Computed properties of VPtNi (C2/c)

The starting structure is that of VNi2 (Immm), with 1/2 of the Ni replaced by Pt in one ordered arrangement.

Method
PBEsol: plane-wave DFT (VASP), gave the structure
SevenNet-0: machine-learned potential, relaxed for itself

Computing times, on virtual CPUs of a shared server
Method | k-points | One run
PBEsol (VASP) | 10×10×9 | 3.6 min on 2 CPUs
SevenNet-0 | n/a | under 1 s on 1 CPU
One run is the wall time to compute the 6-atom cell from scratch, at fixed geometry with those k-points, plus any analysis of its bands, orbitals and charges, which differs between methods.

The density of states is a broadened average over interpolated bands, and can be 20% or more from the value at the Fermi level itself. The properties listed below are for a state with no moment on Ni. The k-mesh alone can make changes of about 3% in the density of states, so its trend here is hardly resolved.

Structure
data_VPtNi
_symmetry_space_group_name_H-M 'C2/c'
_symmetry_Int_Tables_number 15
_cell_length_a 4.509
_cell_length_b 7.88
_cell_length_c 4.556
_cell_angle_alpha 90
_cell_angle_beta 110.29
_cell_angle_gamma 90
loop_
_atom_site_label
_atom_site_fract_x
_atom_site_fract_y
_atom_site_fract_z
V1 0 0.2497 0.25
Ni1 0 0.0794 0.75
Pt1 0 0.5916 0.25

Properties
Method | Formation energy (eV/atom) | Volume per atom (Å³) | Density of states at E_F (states/eV per atom)
PBEsol | −0.454 | 12.65 | 0.78
SevenNet-0 | −0.457 | 13.02 | n/a

It has no band gap in PBEsol, and the states at the Fermi level are mainly V d and Ni d.

Stability
At 0 K, SevenNet-0 finds it unstable, with imaginary vibration at the zone centre (down to 70i cm⁻¹).